Relaxed structures: LuScTa2O8

In LuScTa2O8, one Ta atom in 4 (site 2 of 2) was replaced by Zr or Mo. All runs used one cell of 24 atoms, in which the atoms and the lattice relaxed.

Zr substituting for Ta (site 2 of 2) in LuScTa2O8 (P2), 1 in 4, spin-polarized, relaxed in r2SCAN (VASP):
24
Lattice="-4.6102 0 -5.3472 5.318 0 -5.0578 4.9641 -5.7055 0.1447" pbc="T T T"
O 4.421 -5.089 -9.508
O 2.071 -3.426 -8.737
O 1.774 -0.676 -8.594
Ta 3.013 -1.824 -7.731
Lu 5.518 -4.621 -7.639
O -0.612 -0.615 -6.967
O 4.251 -0.676 -6.869
O 3.955 -3.426 -6.726
O 1.812 -2.257 -6.181
O 1.604 -5.089 -5.954
O 6.593 -5.082 -5.758
Sc 0.354 -1.065 -5.202
Ta 2.828 -3.859 -5.145
Sc 5.318 -1.054 -5.058
Ta 7.808 -3.859 -4.971
O 4.043 -5.082 -4.358
O -1.105 -2.257 -4.224
O 3.923 -2.315 -4.156
O 1.681 -3.424 -3.63
O 1.32 -0.615 -3.438
Lu 5.118 -4.621 -2.477
Zr 2.659 -1.796 -2.529
O 3.637 -3.424 -1.428
O 1.395 -2.315 -0.901

Zr substituting for Ta (site 2 of 2) in LuScTa2O8 (P2), 1 in 4, spin-polarized, relaxed in PBEsol (VASP):
24
Lattice="-4.593 0 -5.3203 5.3017 0 -5.0354 4.9474 -5.6871 0.1425" pbc="T T T"
O 4.416 -5.074 -9.466
O 2.063 -3.413 -8.692
O 1.766 -0.671 -8.561
Ta 3.005 -1.819 -7.696
Lu 5.499 -4.613 -7.603
O -0.604 -0.614 -6.931
O 4.244 -0.671 -6.831
O 3.948 -3.413 -6.699
O 1.808 -2.249 -6.148
O 1.595 -5.074 -5.925
O 6.569 -5.072 -5.735
Sc 0.354 -1.064 -5.178
Ta 2.821 -3.84 -5.117
Ta 7.783 -3.84 -4.954
Sc 5.302 -1.054 -5.035
O 4.035 -5.072 -4.336
O -1.099 -2.249 -4.208
O 3.907 -2.303 -4.143
O 1.673 -3.414 -3.603
O 1.312 -0.614 -3.424
Lu 5.105 -4.613 -2.468
Zr 2.651 -1.785 -2.518
O 3.629 -3.414 -1.432
O 1.395 -2.303 -0.893

Mo substituting for Ta (site 2 of 2) in LuScTa2O8 (P2), 1 in 4, spin-polarized, relaxed in r2SCAN (VASP):
24
Lattice="-4.5385 -0.0298 -5.2782 5.3087 -0.0201 -5.0553 4.9187 -5.6739 0.0836" pbc="T T T"
O 4.429 -5.1 -9.549
O 2.094 -3.444 -8.709
O 1.809 -0.688 -8.53
Lu 5.458 -4.621 -7.678
Ta 3.043 -1.842 -7.685
O -0.663 -0.709 -6.978
O 4.265 -0.672 -6.845
O 3.987 -3.411 -6.632
O 1.819 -2.272 -6.139
O 1.592 -5.066 -5.903
O 6.492 -5.082 -5.765
Sc 0.311 -1.096 -5.22
Ta 2.828 -3.882 -5.122
Ta 7.714 -3.844 -5.018
Sc 5.309 -1.065 -5.047
O 4.054 -5.104 -4.351
O -1.035 -2.299 -4.141
O 3.903 -2.3 -4.025
O 1.721 -3.419 -3.561
O 1.415 -0.71 -3.304
Mo 2.621 -1.831 -2.592
Lu 5.055 -4.543 -2.48
O 3.566 -3.363 -1.487
O 1.441 -2.224 -0.936

Mo substituting for Ta (site 2 of 2) in LuScTa2O8 (P2), 1 in 4, spin-polarized, relaxed in PBEsol (VASP):
24
Lattice="-4.5216 -0.0229 -5.2529 5.293 -0.0197 -5.0345 4.906 -5.6571 0.0856" pbc="T T T"
O 4.429 -5.082 -9.505
O 2.084 -3.424 -8.667
O 1.801 -0.676 -8.495
Ta 3.034 -1.832 -7.65
Lu 5.447 -4.603 -7.639
O -0.655 -0.701 -6.947
O 4.26 -0.665 -6.81
O 3.984 -3.394 -6.604
O 1.814 -2.262 -6.109
O 1.589 -5.052 -5.872
O 6.471 -5.07 -5.736
Sc 0.314 -1.087 -5.197
Ta 2.825 -3.863 -5.095
Ta 7.699 -3.83 -4.993
Sc 5.294 -1.068 -5.026
O 4.05 -5.091 -4.327
O -1.029 -2.287 -4.125
O 3.887 -2.285 -4.012
O 1.715 -3.402 -3.538
O 1.408 -0.701 -3.292
Mo 2.612 -1.826 -2.576
Lu 5.043 -4.534 -2.463
O 3.56 -3.351 -1.485
O 1.443 -2.213 -0.936
